Relaxed structures: Ru2PtNiAl4

One point defect at a time was put into Ru2PtNiAl4: Ni-on-Al antisite (next to 6 Al, 1 Ni, 3 Pt and 4 Ru); H interstitial. The perfect cell has 32 atoms. Its lattice was held, and the atoms relaxed.

Ru2PtNiAl4 (R-3m), relaxed in r2SCAN:
{"group": "R-3m", "cell": {"a": 4.192, "c": 20.566}, "sites": [["Al", "6c", 0, 0, 0.1218], ["Al", "6c", 0, 0, 0.3725], ["Ni", "3a", 0, 0, 0], ["Pt", "3b", 0, 0, 0.5], ["Ru", "6c", 0, 0, 0.2506]]}

A neutral Ni-on-Al antisite (next to 6 Al, 1 Ni, 3 Pt and 4 Ru) in Ru2PtNiAl4 (R-3m), 32-atom cell, relaxed in r2SCAN:
{"group": "R3m", "cell": {"a": 8.383, "c": 20.566}, "sites": [["Al", "3a", 0, 0, 0.3722], ["Al", "3a", 0, 0, 0.6273], ["Al", "3a", 0, 0, 0.8779], ["Al", "9b", 0.0028, 0.5014, 0.8773], ["Al", "9b", 0.1667, 0.3334, 0.4553], ["Al", "9b", 0.1669, 0.3338, 0.961], ["Al", "9b", 0.1694, 0.3388, 0.707], ["Ni", "3a", 0, 0, 0.1198], ["Ni", "3a", 0, 0, 0.9981], ["Ni", "9b", 0.1668, 0.3335, 0.3334], ["Pt", "3a", 0, 0, 0.4998], ["Pt", "9b", 0.0018, 0.5009, 0.5003], ["Ru", "3a", 0, 0, 0.2501], ["Ru", "3a", 0, 0, 0.7485], ["Ru", "9b", 0.0001, 0.5001, 0.7499], ["Ru", "9b", 0.002, 0.501, 0.2512]]}

A neutral Ni-on-Al antisite (next to 6 Al, 1 Ni, 3 Pt and 4 Ru) in Ru2PtNiAl4 (R-3m), 32-atom cell, relaxed in PBEsol:
{"group": "R3m", "cell": {"a": 8.373, "c": 20.527}, "sites": [["Al", "3a", 0, 0, 0.3721], ["Al", "3a", 0, 0, 0.6274], ["Al", "3a", 0, 0, 0.8778], ["Al", "9b", 0.0028, 0.5014, 0.8774], ["Al", "9b", 0.1668, 0.3335, 0.4552], ["Al", "9b", 0.1669, 0.3338, 0.9611], ["Al", "9b", 0.1696, 0.3391, 0.7069], ["Ni", "3a", 0, 0, 0.12], ["Ni", "3a", 0, 0, 0.9981], ["Ni", "9b", 0.1668, 0.3336, 0.3334], ["Pt", "3a", 0, 0, 0.4997], ["Pt", "9b", 0.0013, 0.5007, 0.5003], ["Ru", "3a", 0, 0, 0.2497], ["Ru", "3a", 0, 0, 0.7487], ["Ru", "9b", 0.0004, 0.5002, 0.7501], ["Ru", "9b", 0.0019, 0.501, 0.251]]}

A neutral H interstitial in Ru2PtNiAl4 (R-3m), 32-atom cell, relaxed in r2SCAN:
33
Lattice="8.3832 0 0 -4.1916 -7.26 0 -4.1916 2.42 -6.8552" pbc="T T T"
Al -4.234 -2.407 -6.076
Al -0.007 -2.424 -6.076
Al -2.141 1.184 -6.084
Al 2.086 1.166 -6.076
H -3.229 -4.284 -6.027
Ru -6.305 -3.649 -5.181
Ru -4.218 -0.015 -5.175
Ru -0.025 -0.006 -5.181
Ru -2.058 -3.608 -5.122
Al -0.006 -4.86 -4.364
Al -2.116 -1.205 -4.364
Al 2.064 -1.228 -4.371
Al -4.234 -4.865 -4.349
Pt -4.211 -2.442 -3.461
Pt 2.067 1.204 -3.461
Pt -0.019 -2.431 -3.446
Pt 6.258 1.193 -3.45
Al -2.116 -3.642 -2.507
Al 2.063 -3.644 -2.529
Al -0.029 -0.021 -2.529
Al 4.153 -0.023 -2.548
Ru -0.027 -4.868 -1.719
Ru 4.165 -4.856 -1.727
Ru 2.048 -1.237 -1.747
Ru 6.25 -1.22 -1.719
Al -2.141 -6.072 -0.839
Al 2.085 -6.056 -0.84
Al -0.027 -2.436 -0.837
Al 4.151 -2.448 -0.839
Ni 4.043 -0.086 -0.114
Ni 2.066 -3.655 -0.02
Ni -2.126 -3.647 -0.026
Ni 8.346 -0.013 -0.02

A neutral H interstitial in Ru2PtNiAl4 (R-3m), 32-atom cell, relaxed in PBEsol:
33
Lattice="8.3728 0 0 -4.1864 -7.2511 0 -4.1864 2.417 -6.8422" pbc="T T T"
Al -4.228 -2.406 -6.066
Al -0.006 -2.42 -6.067
Al -2.141 1.181 -6.073
Al 2.082 1.167 -6.066
H -3.221 -4.277 -6.026
Ru -6.297 -3.645 -5.166
Ru -4.214 -0.016 -5.16
Ru -0.025 -0.005 -5.166
Ru -2.051 -3.601 -5.103
Al -0.005 -4.855 -4.357
Al -2.114 -1.202 -4.357
Al 2.062 -1.227 -4.364
Al -4.226 -4.857 -4.346
Pt -4.205 -2.44 -3.455
Pt 2.064 1.203 -3.455
Pt -0.019 -2.428 -3.439
Pt 6.251 1.192 -3.443
Al -2.113 -3.637 -2.498
Al 2.061 -3.64 -2.522
Al -0.029 -0.021 -2.522
Al 4.148 -0.022 -2.544
Ru -0.027 -4.863 -1.721
Ru 4.159 -4.85 -1.73
Ru 2.047 -1.235 -1.748
Ru 6.241 -1.218 -1.721
Al -2.14 -6.062 -0.835
Al 2.082 -6.049 -0.834
Al -0.027 -2.433 -0.833
Al 4.146 -2.448 -0.835
Ni 4.031 -0.09 -0.117
Ni 2.063 -3.652 -0.02
Ni -2.123 -3.643 -0.025
Ni 8.335 -0.013 -0.02
